Relaxed structures: Sr2SnPbO6

Hydrostatic pressure was applied to Sr2SnPbO6. The atoms and the lattice relaxed at each pressure.

Sr2SnPbO6 (P4/mmm), at 2 GPa, relaxed in PBE:
{"group": "P4/mmm", "cell": {"a": 4.173, "c": 8.359}, "sites": [["O", "2e", 0, 0.5, 0.5], ["O", "2f", 0, 0.5, 0], ["O", "2g", 0, 0, 0.2419], ["Pb", "1b", 0, 0, 0.5], ["Sn", "1a", 0, 0, 0], ["Sr", "2h", 0.5, 0.5, 0.2416]]}

Sr2SnPbO6 (P4/mmm), at 4 GPa, relaxed in PBE:
{"group": "P4/mmm", "cell": {"a": 4.153, "c": 8.318}, "sites": [["O", "2e", 0, 0.5, 0.5], ["O", "2f", 0, 0.5, 0], ["O", "2g", 0, 0, 0.2421], ["Pb", "1b", 0, 0, 0.5], ["Sn", "1a", 0, 0, 0], ["Sr", "2h", 0.5, 0.5, 0.242]]}

Sr2SnPbO6 (P4/mmm), at 6 GPa, relaxed in PBE:
{"group": "P4/mmm", "cell": {"a": 4.134, "c": 8.279}, "sites": [["O", "2e", 0, 0.5, 0.5], ["O", "2f", 0, 0.5, 0], ["O", "2g", 0, 0, 0.2423], ["Pb", "1b", 0, 0, 0.5], ["Sn", "1a", 0, 0, 0], ["Sr", "2h", 0.5, 0.5, 0.2423]]}
